Relaxed structures: BeAcGeH

One point defect at a time was put into BeAcGeH: H vacancy; Ge-on-Be antisite; Ge vacancy. The perfect cell has 36 atoms. Its lattice was held, and the atoms relaxed.

BeAcGeH (P3m1), relaxed in r2SCAN (VASP):
{"group": "P3m1", "cell": {"a": 4.191, "c": 4.602}, "sites": [["Ac", "1a", 0, 0, 0.9991], ["Be", "1c", "2/3", "1/3", 0.5469], ["Ge", "1b", "1/3", "2/3", 0.4757], ["H", "1c", "2/3", "1/3", 0.8735]]}

BeAcGeH (P3m1), relaxed in PBEsol (VASP):
{"group": "P3m1", "cell": {"a": 4.152, "c": 4.508}, "sites": [["Ac", "1a", 0, 0, 0.9992], ["Be", "1c", "2/3", "1/3", 0.5396], ["Ge", "1b", "1/3", "2/3", 0.4795], ["H", "1c", "2/3", "1/3", 0.8769]]}

A neutral H vacancy in BeAcGeH (P3m1), 36-atom cell, spin-polarized, relaxed in r2SCAN (VASP):
{"group": "R3m", "cell": {"a": 12.572, "c": 13.806}, "sites": [["Ac", "9b", 0.2217, 0.1109, 0.4442], ["Ac", "9b", 0.2218, 0.1109, 0.1121], ["Ac", "9b", 0.2219, 0.4439, 0.4432], ["Be", "3a", 0, 0, 0.2907], ["Be", "3a", 0, 0, 0.6266], ["Be", "3a", 0, 0, 0.9504], ["Be", "18c", 0.0008, 0.3336, 0.627], ["Ge", "9b", 0.1097, 0.2194, 0.9388], ["Ge", "9b", 0.1104, 0.5552, 0.9366], ["Ge", "9b", 0.111, 0.5555, 0.27], ["H", "3a", 0, 0, 0.4002], ["H", "3a", 0, 0, 0.7357], ["H", "18c", 0, 0.3331, 0.0692]]}

A neutral H vacancy in BeAcGeH (P3m1), 36-atom cell, spin-polarized, relaxed in PBEsol (VASP):
{"group": "R3m", "cell": {"a": 12.455, "c": 13.523}, "sites": [["Ac", "9b", 0.2218, 0.1109, 0.1113], ["Ac", "9b", 0.2219, 0.4438, 0.1099], ["Ac", "9b", 0.2221, 0.4443, 0.4456], ["Be", "3a", 0, 0, 0.291], ["Be", "3a", 0, 0, 0.6138], ["Be", "3a", 0, 0, 0.9558], ["Be", "18c", 0.0005, 0.3337, 0.2911], ["Ge", "9b", 0.1097, 0.2194, 0.6065], ["Ge", "9b", 0.1109, 0.5554, 0.6044], ["Ge", "9b", 0.111, 0.5555, 0.9381], ["H", "3a", 0, 0, 0.0684], ["H", "3a", 0, 0, 0.404], ["H", "18c", 0.0002, 0.3338, 0.4036]]}

A neutral Ge-on-Be antisite in BeAcGeH (P3m1), 36-atom cell, relaxed in r2SCAN (VASP):
{"group": "R3m", "cell": {"a": 12.572, "c": 13.806}, "sites": [["Ac", "9b", 0.2153, 0.1076, 0.1104], ["Ac", "9b", 0.2186, 0.1093, 0.4417], ["Ac", "9b", 0.2207, 0.1104, 0.7737], ["Be", "3a", 0, 0, 0.2772], ["Be", "3a", 0, 0, 0.6214], ["Be", "18c", 0.0008, 0.3299, 0.6264], ["Ge", "3a", 0, 0, 0.9485], ["Ge", "9b", 0.0993, 0.5496, 0.5981], ["Ge", "9b", 0.1043, 0.5522, 0.9369], ["Ge", "9b", 0.1095, 0.5548, 0.2658], ["H", "3a", 0, 0, 0.1656], ["H", "3a", 0, 0, 0.3958], ["H", "3a", 0, 0, 0.7276], ["H", "18c", 0.0022, 0.3339, 0.7351]]}

A neutral Ge-on-Be antisite in BeAcGeH (P3m1), 36-atom cell, relaxed in PBEsol (VASP):
{"group": "R3m", "cell": {"a": 12.455, "c": 13.523}, "sites": [["Ac", "9b", 0.2165, 0.1082, 0.7768], ["Ac", "9b", 0.2189, 0.1094, 0.109], ["Ac", "9b", 0.2207, 0.1104, 0.4405], ["Be", "3a", 0, 0, 0.2857], ["Be", "3a", 0, 0, 0.944], ["Be", "18c", 0.0004, 0.3302, 0.2907], ["Ge", "3a", 0, 0, 0.6119], ["Ge", "9b", 0.0985, 0.5493, 0.2671], ["Ge", "9b", 0.1058, 0.5529, 0.6043], ["Ge", "9b", 0.1096, 0.5548, 0.9337], ["H", "3a", 0, 0, 0.0636], ["H", "3a", 0, 0, 0.395], ["H", "3a", 0, 0, 0.8291], ["H", "18c", 0.0016, 0.3336, 0.403]]}

A neutral Ge vacancy in BeAcGeH (P3m1), 36-atom cell, relaxed in r2SCAN (VASP):
{"group": "R3m", "cell": {"a": 12.572, "c": 13.806}, "sites": [["Ac", "9b", 0.1084, 0.5542, 0.5555], ["Ac", "9b", 0.1103, 0.2206, 0.5587], ["Ac", "9b", 0.111, 0.5555, 0.8897], ["Be", "9b", 0.2126, 0.4251, 0.4037], ["Be", "9b", 0.2221, 0.4441, 0.0712], ["Be", "9b", 0.2222, 0.1111, 0.0702], ["Ge", "3a", 0, 0, 0.0442], ["Ge", "3a", 0, 0, 0.3843], ["Ge", "18c", 0, 0.3344, 0.7145], ["H", "9b", 0.2175, 0.1087, 0.8428], ["H", "9b", 0.2206, 0.1103, 0.1788], ["H", "9b", 0.222, 0.444, 0.1809]]}

A neutral Ge vacancy in BeAcGeH (P3m1), 36-atom cell, relaxed in PBEsol (VASP):
{"group": "R3m", "cell": {"a": 12.455, "c": 13.523}, "sites": [["Ac", "9b", 0.1088, 0.5544, 0.5555], ["Ac", "9b", 0.1104, 0.2208, 0.5582], ["Ac", "9b", 0.111, 0.2219, 0.2232], ["Be", "9b", 0.214, 0.4281, 0.4017], ["Be", "9b", 0.2219, 0.1109, 0.0681], ["Be", "9b", 0.2221, 0.4442, 0.0686], ["Ge", "3a", 0, 0, 0.0457], ["Ge", "3a", 0, 0, 0.385], ["Ge", "18c", 0.0005, 0.3346, 0.7155], ["H", "9b", 0.2189, 0.1095, 0.8448], ["H", "9b", 0.2207, 0.1104, 0.1801], ["H", "9b", 0.2218, 0.4436, 0.1818]]}
